Relaxed structures: TaNb3N4

In TaNb3N4, every N atom was replaced by C or P. Each began in the structure of TaNb3N4, and the atoms and the lattice relaxed within its symmetry.

TaNb3N4 (Imm2), relaxed in r2SCAN (VASP):
{"group": "Imm2", "cell": {"a": 2.95, "b": 11.519, "c": 5.109}, "sites": [["N", "4d", 0, 0.1244, 0.669], ["N", "4d", 0, 0.3752, 0.6643], ["Nb", "2a", 0, 0, 0.3325], ["Nb", "4d", 0, 0.2495, 0.3333], ["Ta", "2b", 0, 0.5, 0.3343]]}

TaNb3N4 (Imm2), relaxed in revPBE (SIESTA):
{"group": "Imm2", "cell": {"a": 2.971, "b": 11.595, "c": 5.145}, "sites": [["N", "4d", 0, 0.1243, 0.3309], ["N", "4d", 0, 0.3753, 0.3358], ["Nb", "2a", 0, 0, 0.6676], ["Nb", "4d", 0, 0.2495, 0.6667], ["Ta", "2b", 0, 0.5, 0.6656]]}

TaNb3C4 (Imm2), relaxed in PBEsol (VASP):
{"group": "Imm2", "cell": {"a": 3.026, "b": 11.437, "c": 5.241}, "sites": [["C", "4d", 0, 0.1246, 0.6676], ["C", "4d", 0, 0.3751, 0.6655], ["Nb", "2a", 0, 0, 0.3329], ["Nb", "4d", 0, 0.2499, 0.3334], ["Ta", "2b", 0, 0.5, 0.3338]]}

TaNb3C4 (Imm2), relaxed in revPBE (SIESTA):
{"group": "Imm2", "cell": {"a": 3.069, "b": 11.543, "c": 5.317}, "sites": [["C", "4d", 0, 0.1243, 0.3317], ["C", "4d", 0, 0.3752, 0.3351], ["Nb", "2a", 0, 0, 0.6674], ["Nb", "4d", 0, 0.2498, 0.6665], ["Ta", "2b", 0, 0.5, 0.6659]]}

TaNb3P4 (Imm2), relaxed in r2SCAN (VASP):
{"group": "Imm2", "cell": {"a": 3.328, "b": 13.29, "c": 5.766}, "sites": [["Nb", "2a", 0, 0, 0.6673], ["Nb", "4d", 0, 0.2499, 0.6667], ["P", "4d", 0, 0.1248, 0.333], ["P", "4d", 0, 0.375, 0.3337], ["Ta", "2b", 0, 0.5, 0.666]]}

TaNb3P4 (Imm2), relaxed in PBEsol (VASP):
{"group": "Imm2", "cell": {"a": 3.288, "b": 13.284, "c": 5.697}, "sites": [["Nb", "2a", 0, 0, 0.6672], ["Nb", "4d", 0, 0.25, 0.6667], ["P", "4d", 0, 0.125, 0.3333], ["P", "4d", 0, 0.3749, 0.3334], ["Ta", "2b", 0, 0.5, 0.6661]]}

TaNb3P4 (Imm2), relaxed in revPBE (SIESTA):
{"group": "Imm2", "cell": {"a": 3.343, "b": 13.394, "c": 5.791}, "sites": [["Nb", "2a", 0, 0, 0.3326], ["Nb", "4d", 0, 0.2499, 0.3333], ["P", "4d", 0, 0.1248, 0.667], ["P", "4d", 0, 0.375, 0.6663], ["Ta", "2b", 0, 0.5, 0.3341]]}

TaNb3C4 (Imm2), held on the lattice of TaNb3N4, relaxed in r2SCAN (VASP):
{"group": "Imm2", "cell": {"a": 2.95, "b": 11.519, "c": 5.109}, "sites": [["C", "4d", 0, 0.1245, 0.6676], ["C", "4d", 0, 0.375, 0.6657], ["Nb", "2a", 0, 0, 0.3329], ["Nb", "4d", 0, 0.25, 0.3334], ["Ta", "2b", 0, 0.5, 0.3337]]}

TaNb3C4 (Imm2), held on the lattice of TaNb3N4, relaxed in PBEsol (VASP):
{"group": "Imm2", "cell": {"a": 2.932, "b": 11.441, "c": 5.079}, "sites": [["C", "4d", 0, 0.1248, 0.6673], ["C", "4d", 0, 0.375, 0.666], ["Nb", "2a", 0, 0, 0.3331], ["Nb", "4d", 0, 0.2499, 0.3334], ["Ta", "2b", 0, 0.5, 0.3336]]}

TaNb3C4 (Imm2), held on the lattice of TaNb3N4, relaxed in revPBE (SIESTA):
{"group": "Imm2", "cell": {"a": 2.971, "b": 11.595, "c": 5.145}, "sites": [["C", "4d", 0, 0.1245, 0.6679], ["C", "4d", 0, 0.3751, 0.6654], ["Nb", "2a", 0, 0, 0.3329], ["Nb", "4d", 0, 0.2498, 0.3334], ["Ta", "2b", 0, 0.5, 0.3337]]}
